Crystal record: Li3Fe2CoO6 (C2/m)

The starting structure is Materials Project mp-1222513.

Method
VASP relaxed the atoms and the lattice in PBE+U, with PBE PAW potentials (Li_sv, O, Fe_pv, Co), a 520 eV cutoff, Gaussian smearing of 0.05 eV, U = 5.3 eV on Fe d, U = 3.32 eV on Co d and 5×5×3 k-points along the computed cell's own vectors. r2SCAN was run once at that geometry, with no U, from the same starting spins. The spins are collinear and spin–orbit coupling is left out, so no moment has an orbital part. An atom's moment is the part within a sphere round it, so the atoms' moments needn't add up to the cell's. In a test, such moments on V to Ni lay typically 0.2 to 0.4 μB from measured ordered moments. In a test, a search of spin orders like the one below ended with antiparallel spins for three in four known antiferromagnets, and with parallel ones for seven in eight ferromagnets.

Computing times, on virtual CPUs of a shared Intel Xeon server
Method | k-points | Work | Runs | Total CPU time
PBE+U (VASP) | 5×5×3 | 1 cell of 24 atoms, relaxed | 17 | 11 h
r2SCAN (VASP) | 5×5×3 | 1 cell of 24 atoms, fixed geometry | 1 | 75 min
A total includes any relaxation, mostly from another method's geometry, and further runs for band edges, spin states, other properties or references, whose cells and meshes can differ.

The PBE+U formation energy is against the pure elements, each relaxed by the same method but with no U on Fe or Co. It includes the fitted corrections of Wang et al. (2021) that the Materials Project uses: −0.687 eV for each O, −2.256 eV for each Fe and −1.638 eV for each Co. In a test on known compounds, such values lay typically 0.05 eV per atom from measured enthalpies, and over 0.18 in one case of ten. It doesn't show whether the crystal is stable against other compounds.

Structure
The crystal is monoclinic (C2/m). Its 24-atom cell in JSON:
{"lattice_angstrom": [[-5.0646, 0.0, -0.0114], [-2.5323, 4.3941, -0.0057], [-1.7264, 0.0, -9.6942]], "species": ["Li", "Li", "Li", "Li", "Li", "Li", "O", "O", "O", "O", "O", "O", "O", "O", "O", "O", "O", "O", "Fe", "Fe", "Fe", "Fe", "Co", "Co"], "fractional": [[0.344, 0.3121, 0.0], [0.0, 0.0, 0.0], [0.656, 0.6879, 0.0], [0.844, 0.3121, 0.5], [0.5, 0.0, 0.5], [0.156, 0.6879, 0.5], [0.39, 0.0, 0.8627], [0.0316, 0.6795, 0.8635], [0.7111, 0.3205, 0.8635], [0.4684, 0.3205, 0.6365], [0.11, 0.0, 0.6373], [0.7889, 0.6795, 0.6365], [0.89, 0.0, 0.3627], [0.5316, 0.6795, 0.3635], [0.2111, 0.3205, 0.3635], [0.9684, 0.3205, 0.1365], [0.61, 0.0, 0.1373], [0.2889, 0.6795, 0.1365], [0.4173, 0.6654, 0.75], [0.0827, 0.3346, 0.75], [0.9173, 0.6654, 0.25], [0.5827, 0.3346, 0.25], [0.75, 0.0, 0.75], [0.25, 0.0, 0.25]]}

Spin moments in μB, in the same order of atoms:
PBE+U: 0.00 0.00 0.00 0.00 0.00 0.00 0.18 0.19 0.19 0.19 0.18 0.19 −0.18 −0.19 −0.19 −0.19 −0.18 −0.19 4.28 4.28 −4.28 −4.28 0.02 −0.02
r2SCAN: 0.00 0.00 0.00 0.00 0.00 0.00 0.23 0.23 0.23 0.23 0.23 0.23 −0.23 −0.23 −0.23 −0.23 −0.23 −0.23 4.10 4.10 −4.10 −4.10 0.05 −0.05

Results
Net spin moment of the 24-atom cell: PBE+U gives 0.00 μB, r2SCAN gives 0.00 μB
Formation energy: PBE+U gives −1.888 eV/atom
Volume: PBE+U gives 8.99 Å³ per atom

In PBE+U the state given has antiparallel spins that cancel, and a gap at the computed k-points. Its spins started with sizes of 5 μB on Fe. The cell was doubled to hold this order. The crystal was first relaxed from a start with parallel spins, and two other patterns of signs were then tried at that geometry. The lower lay 2 meV per atom of Fe below the first state, so it was relaxed in its turn and is the one given. The first had parallel spins, with a net moment of 20.00 μB for this cell. So small a difference leaves the true order open. The same was done from high starting moments on Co, which ended 37 meV per atom higher, with up to 3.0 μB on Co. The relaxation kept the symmetry of the atoms and their starting spins. Any distortions of under 0.02 Å were then averaged out.